Relaxed structures: CoCu

The Co and Cu atoms of CoCu were arranged in different patterns on the sites that they share. All patterns used one cell of 8 atoms, and the atoms and the lattice relaxed.

CoCu (R-3m), spin-polarized, relaxed in PBEsol (VASP):
{"group": "R-3m", "cell": {"a": 2.458, "c": 12.438}, "sites": [["Co", "3a", 0, 0, 0], ["Cu", "3b", 0, 0, 0.5]]}

CoCu (P4/mmm), spin-polarized, relaxed in PBEsol (VASP):
{"group": "P4/mmm", "cell": {"a": 2.426, "c": 3.704}, "sites": [["Co", "1a", 0, 0, 0], ["Cu", "1d", 0.5, 0.5, 0.5]]}
